Relaxed structures: Ga3Al2AsSb4

Films of Ga3Al2AsSb4 with (010) faces were cut to different thicknesses. Each has the bulk's composition, and bare surfaces. Indices refer to the conventional cell of the ordered crystal (Cm). The in-plane lattice was held at the bulk's, and all atoms relaxed.

The (010) surface of Ga3Al2AsSb4 (Cm), 4.3 Å film, relaxed in PBEsol (GPAW):
20
Lattice="12.7966 0.0021 0 -2.8372 10.0617 0 0 0 15.1418" pbc="T T F"
Sb 5.441 2.568 6.091
Sb 6.909 6.662 6.118
Sb 11.212 0.641 6.225
Sb 1.14 8.575 6.184
As -0.234 4.607 6.474
Ga 5.227 4.95 7.213
Ga 6.59 9.035 7.229
Al 3.755 0.913 7.286
Ga 10.945 3.001 7.38
Al -0.479 6.852 7.409
Al 7.338 1.822 7.733
Ga 3.128 8.031 7.762
Ga 1.61 4.003 7.913
Al 8.734 5.945 7.856
Ga -2.59 9.979 7.929
As 4.746 9.639 8.668
Sb 3.396 5.671 8.917
Sb 1.929 1.63 9.024
Sb 8.957 3.545 8.958
Sb 10.421 7.6 9.051

The (010) surface of Ga3Al2AsSb4 (Cm), 6.4 Å film, relaxed in PBEsol (GPAW):
30
Lattice="12.7966 0.0021 0 -2.8372 10.0617 0 0 0 17.2835" pbc="T T F"
Sb 11.369 0.537 6.226
Sb 5.799 2.453 6.193
Sb 7.076 6.613 6.192
Sb 1.536 8.462 6.209
As 0.029 4.511 6.37
Al 3.829 0.874 6.983
Ga 10.961 3.041 6.979
Ga 5.228 4.902 6.964
Al -0.414 6.834 7.01
Ga 6.521 9.061 7.007
Ga 12.446 0.122 8.642
Sb 1.895 1.627 8.642
Al 6.83 1.983 8.642
Sb 9.003 3.636 8.642
Ga 1.006 4.2 8.642
Sb 3.325 5.604 8.642
Al 8.107 6.201 8.642
Sb 10.428 7.599 8.642
Ga 2.641 8.224 8.642
As 4.763 9.641 8.642
Al 3.829 0.874 10.3
Ga 10.961 3.041 10.304
Ga 5.228 4.902 10.32
Al -0.414 6.834 10.274
Ga 6.521 9.061 10.276
As 0.029 4.511 10.914
Sb 11.369 0.537 11.057
Sb 5.799 2.453 11.091
Sb 7.076 6.613 11.092
Sb 1.536 8.462 11.075

The (010) surface of Ga3Al2AsSb4 (Cm), 8.6 Å film, relaxed in PBEsol (GPAW):
40
Lattice="12.7966 0.0021 0 -2.8372 10.0617 0 0 0 19.4253" pbc="T T F"
Sb 11.34 0.526 6.179
Sb 5.801 2.465 6.179
Sb 7.033 6.63 6.158
Sb 1.543 8.473 6.174
As 0.048 4.494 6.378
Al 3.881 0.864 7.036
Ga 11.023 2.998 7.049
Ga 5.262 4.897 7.042
Al -0.34 6.807 7.056
Ga 6.568 9.047 7.114
Ga 12.621 0.046 8.464
Al 6.977 1.95 8.532
Al 8.286 6.113 8.462
Ga 2.794 8.185 8.513
Ga 1.165 4.146 8.564
Sb 1.959 1.602 8.698
Sb 9.101 3.582 8.725
Sb 3.397 5.601 8.747
Sb 10.521 7.557 8.675
As 4.829 9.627 8.753
Sb 11.214 0.571 10.678
As -0.151 4.595 10.672
Sb 6.939 6.634 10.727
Sb 1.284 8.611 10.7
Sb 5.542 2.525 10.75
Ga 10.611 3.155 10.912
Al -0.84 6.98 10.894
Ga 6.145 9.178 10.861
Al 3.307 1.081 10.963
Ga 4.804 5.076 10.961
Ga 1.588 4.015 12.312
Al 7.477 1.778 12.37
Al 8.86 5.896 12.39
Ga 3.206 8.028 12.376
Ga -2.555 9.927 12.384
As 5.028 9.526 13.047
Sb 3.524 5.556 13.246
Sb -2.016 7.495 13.246
Sb 2.053 1.598 13.267
Sb 9.36 3.443 13.251
